Relaxed structures: Cr2Ir

Biaxial strain was applied to Cr2Ir in the (001) plane. Positive strain is tensile. Indices refer to the conventional cell of the ordered crystal (Cmcm). On the hexagonal axes of the simpler crystal in which Cr and Ir aren't told apart, (001) is of the type {0001}. The atoms and the rest of the lattice relaxed, so that the only stress is the imposed one.

Cr2Ir (Cmcm), relaxed in r2SCAN (VASP):
{"group": "Cmcm", "cell": {"a": 2.669, "b": 13.76, "c": 4.095}, "sites": [["Cr", "4c", 0, 0.0572, 0.75], ["Cr", "4c", 0, 0.2633, 0.25], ["Ir", "4c", 0, 0.3913, 0.75]]}

Cr2Ir (Cmcm), -3% biaxial strain in the (001) plane, relaxed in r2SCAN (VASP):
{"group": "Cmcm", "cell": {"a": 2.589, "b": 13.347, "c": 4.252}, "sites": [["Cr", "4c", 0, 0.0585, 0.75], ["Cr", "4c", 0, 0.2735, 0.25], ["Ir", "4c", 0, 0.3899, 0.75]]}

Cr2Ir (Cmcm), -3% biaxial strain in the (001) plane, relaxed in PBEsol (VASP):
{"group": "Cmcm", "cell": {"a": 2.565, "b": 13.163, "c": 4.253}, "sites": [["Cr", "4c", 0, 0.0581, 0.75], ["Cr", "4c", 0, 0.2755, 0.25], ["Ir", "4c", 0, 0.3895, 0.75]]}

Cr2Ir (Cmcm), -1.5% biaxial strain in the (001) plane, relaxed in r2SCAN (VASP):
{"group": "Cmcm", "cell": {"a": 2.629, "b": 13.553, "c": 4.16}, "sites": [["Cr", "4c", 0, 0.0585, 0.75], ["Cr", "4c", 0, 0.2668, 0.25], ["Ir", "4c", 0, 0.3912, 0.75]]}

Cr2Ir (Cmcm), -1.5% biaxial strain in the (001) plane, relaxed in PBEsol (VASP):
{"group": "Cmcm", "cell": {"a": 2.604, "b": 13.366, "c": 4.202}, "sites": [["Cr", "4c", 0, 0.0579, 0.75], ["Cr", "4c", 0, 0.2731, 0.25], ["Ir", "4c", 0, 0.3899, 0.75]]}

Cr2Ir (Cmcm), +1.5% biaxial strain in the (001) plane, relaxed in r2SCAN (VASP):
{"group": "Cmcm", "cell": {"a": 2.709, "b": 13.966, "c": 4.041}, "sites": [["Cr", "4c", 0, 0.0558, 0.75], ["Cr", "4c", 0, 0.2607, 0.25], ["Ir", "4c", 0, 0.3913, 0.75]]}

Cr2Ir (Cmcm), +1.5% biaxial strain in the (001) plane, relaxed in PBEsol (VASP):
{"group": "Cmcm", "cell": {"a": 2.684, "b": 13.774, "c": 4.071}, "sites": [["Cr", "4c", 0, 0.0569, 0.75], ["Cr", "4c", 0, 0.2644, 0.25], ["Ir", "4c", 0, 0.391, 0.75]]}

Cr2Ir (Cmcm), +3% biaxial strain in the (001) plane, relaxed in r2SCAN (VASP):
{"group": "Cmcm", "cell": {"a": 2.749, "b": 14.173, "c": 3.989}, "sites": [["Cr", "4c", 0, 0.0545, 0.75], ["Cr", "4c", 0, 0.2586, 0.25], ["Ir", "4c", 0, 0.3912, 0.75]]}

Cr2Ir (Cmcm), +3% biaxial strain in the (001) plane, relaxed in PBEsol (VASP):
{"group": "Cmcm", "cell": {"a": 2.723, "b": 13.977, "c": 4.018}, "sites": [["Cr", "4c", 0, 0.0558, 0.75], ["Cr", "4c", 0, 0.2618, 0.25], ["Ir", "4c", 0, 0.3911, 0.75]]}

Cr2Ir (Cmcm), +3% biaxial strain in the (001) plane, other dimensions held, relaxed in r2SCAN (VASP):
{"group": "Cmcm", "cell": {"a": 2.749, "b": 14.173, "c": 4.095}, "sites": [["Cr", "4c", 0, 0.0554, 0.75], ["Cr", "4c", 0, 0.2591, 0.25], ["Ir", "4c", 0, 0.3913, 0.75]]}

Cr2Ir (Cmcm), +3% biaxial strain in the (001) plane, other dimensions held, relaxed in PBEsol (VASP):
{"group": "Cmcm", "cell": {"a": 2.723, "b": 13.977, "c": 4.126}, "sites": [["Cr", "4c", 0, 0.0566, 0.75], ["Cr", "4c", 0, 0.2628, 0.25], ["Ir", "4c", 0, 0.3911, 0.75]]}
